Crystal record: Rb2SiBrI5 (I4mm)

Rb2SiBrI5 was built from Cs2SnBrI5 (I4mm; itself made from Cs2SnI6 by substitution) by replacing Sn by Si, then replacing Cs by Rb.

Method
PBEsol: plane-wave DFT (our DFT code), gave the structure
B3LYP: hybrid DFT (VASP), at the PBEsol geometry
MACE-MPA-0: machine-learned potential, relaxed for itself

Computing times, on virtual CPUs of a shared Intel Xeon (Granite Rapids) server
Method | k-points | One run
PBEsol (our DFT code) | 5×5×5 | 2.4 min on 1 CPU
r2SCAN (our DFT code) | 5×5×5 | 68 s on 1 CPU
B3LYP (VASP) | 3×3×3 | not given
MACE-MPA-0 | n/a | under 1 s on 1 CPU
One run is the wall time to compute the 9-atom cell from scratch, at fixed geometry with those k-points, plus any analysis of its bands, orbitals and charges, which differs between methods.

Spin-orbit coupling is left out of the properties listed below, though the crystal holds I. The formation energy's elemental references include the Br2 molecule and the I2 molecule.

Structure
The crystal is tetragonal (I4mm). Its primitive cell in POSCAR format:
Rb2SiBrI5
1.0
3.9453 3.9453 -5.4447
-3.9453 -3.9453 -5.4447
-3.9453 3.9453 5.4447
Br Si I Rb
1 1 5 2
Direct
0.7758 0.7758 0
0.996 0.996 0
0.7584 0.2364 0
0.2364 0.2364 0.478
0.7584 0.7584 0.522
0.2364 0.7584 0
0.2404 0.2404 0
0.2491 0.7491 0.5
0.7491 0.2491 0.5

Si has 1 Br at 2.40 and 5 I at 2.66 to 2.67 Å.

Properties
Property | Method and value
Band gap (eV) | PBEsol gives 0.07, B3LYP gives 1.26
Formation energy (eV/atom) | PBEsol gives −1.055, MACE-MPA-0 gives −0.991
Volume per atom (Å³) | PBEsol gives 37.67, MACE-MPA-0 gives 41.01
Highest TO phonon at Γ (cm⁻¹) | PBEsol gives 318, MACE-MPA-0 gives 270

The PBEsol gap is so narrow that the bands may be crossed or inverted.

Stability
At 0 K, PBEsol finds a vibration that is very soft or unstable.